Monoclinic WTiV2O8 from first principles

The starting structure is that of VO2 (P4_2/mnm), with 1/4 of the V replaced by W and 1/4 of the V replaced by Ti in one ordered arrangement.

Method
PBE: plane-wave DFT (VASP), gave the structure
MACE-MPA-0: machine-learned potential, relaxed for itself

Computing times, on virtual CPUs of a shared server
Method | k-points | One run
PBE (VASP) | 6×10×3 | 3.7 min on 8 CPUs
MACE-MPA-0 | n/a | under 1 s on 1 CPU
One run is the wall time to compute the 12-atom cell from scratch, at fixed geometry with those k-points, plus any analysis of its bands, orbitals and charges, which differs between methods.

A machine-learned potential finds that this structure, once disturbed, distorts and gains at least 10 meV per atom. PBE often misses the gap of magnetic compounds like this one. The spins were started parallel, and another order may lie lower. The k-mesh alone can make changes of about 3% in the density of states, so its trend here is hardly resolved.

Structure
The crystal is monoclinic (P2/m). Its primitive cell in extended XYZ format, in Å:
12
Lattice="-0.0508 0 -4.6916 0 -2.9053 0 -9.3828 0 0.0005" pbc="T T T"
O -5.666 0 -3.234
O -3.768 0 -1.457
O -3.322 -1.453 -3.815
O -6.111 -1.453 -0.876
O -0.997 0 -3.353
O -8.437 0 -1.338
O -8.023 -1.453 -3.686
O -1.41 -1.453 -1.005
Ti -4.717 -1.453 -2.346
V -6.991 0 -4.658
V -2.442 0 -0.033
W -0.025 -1.453 -2.346

Stability
At 0 K, MACE-MPA-0 finds it unstable, with imaginary vibration at the zone centre (down to 166i cm⁻¹).

Properties
Formation energy (eV/atom): PBE gives −2.426
Spin moment per atom (μB): PBE gives 0.28
Volume per atom (Å³): PBE gives 10.66, MACE-MPA-0 gives 11.12
Bulk modulus (GPa): MACE-MPA-0 gives 177

It has no band gap in PBE, and the states at the Fermi level are mainly V d.